Tb3Eu2CuBi3 (P63/mcm)

The starting structure is that of Tb5CuBi3 (P63/mcm), with the Tb on one of its sites replaced by Eu.

VASP relaxed the atoms and the lattice in PBE+U, with PBE PAW potentials (Cu, Eu, Tb_3, Bi), a 520 eV cutoff, Gaussian smearing of 0.1 eV, U = 6 eV on Eu f and 3×3×4 k-points along the computed cell's own vectors. The spins are collinear and spin–orbit coupling is left out, so no moment has an orbital part. An atom's moment is the part within a sphere round it, so the atoms' moments needn't add up to the cell's. In a test, a search of spin orders like the one below ended with antiparallel spins for three in four known antiferromagnets, and with parallel ones for seven in eight ferromagnets.

Computing times, on virtual CPUs of a shared server
Method | k-points | Work | Runs | Total CPU time
PBE+U (VASP) | 3×3×4 | 1 cell of 18 atoms, relaxed | 4 | 29 h
A total includes any relaxation, mostly from another method's geometry, and further runs for band edges, spin states, other properties or references, whose cells and meshes can differ.

The 4f electrons of Tb are frozen in the core, as in Tb³⁺, so no computed moment includes theirs. By Hund's rules the free ion has 9 μB, from spin and orbit together, and a crystal's field can lower that. The PBE+U formation energy is against the pure elements, each relaxed by the same method, and has no fitted corrections. In a test on known compounds, such values lay typically 0.05 eV per atom from measured enthalpies, and over 0.18 in one case of ten. It doesn't show whether the crystal is stable against other compounds.

The crystal is hexagonal, P63/mcm (No. 193), with a = 9.499 Å, c = 6.800 Å. These and the sites are of the conventional cell, and the computed one has 18 atoms.

Element | Site | Position | Spin moment in PBE+U, without the 4f electrons of Tb (μB)
Cu | 2b | 0, 0, 0 | 0.04
Eu | 4d | 1/3, 2/3, 0 | 6.81
Tb | 6g | 0, 0.2437, 1/4 | 0.16
Bi | 6g | 0, 0.6156, 1/4 | −0.05

Property | Method and value
Net spin moment of the 18-atom cell, without the 4f electrons of Tb | PBE+U gives 30.72 μB
Formation energy | PBE+U gives −0.664 eV/atom
Volume | PBE+U gives 29.52 Å³ per atom

In PBE+U the state given has parallel spins, and no gap or one of under 0.1 eV. Its spins started with sizes of 7 μB on Eu. The crystal was first relaxed from a start with parallel spins, and two other patterns of signs were then tried at that geometry. The first state is the one given. The nearest other had antiparallel spins that cancel, and lay 22 meV per atom of Eu above it. An order that wasn't tried may lie lower. The relaxation kept the symmetry of the atoms and their starting spins. Any distortions of under 0.02 Å were then averaged out.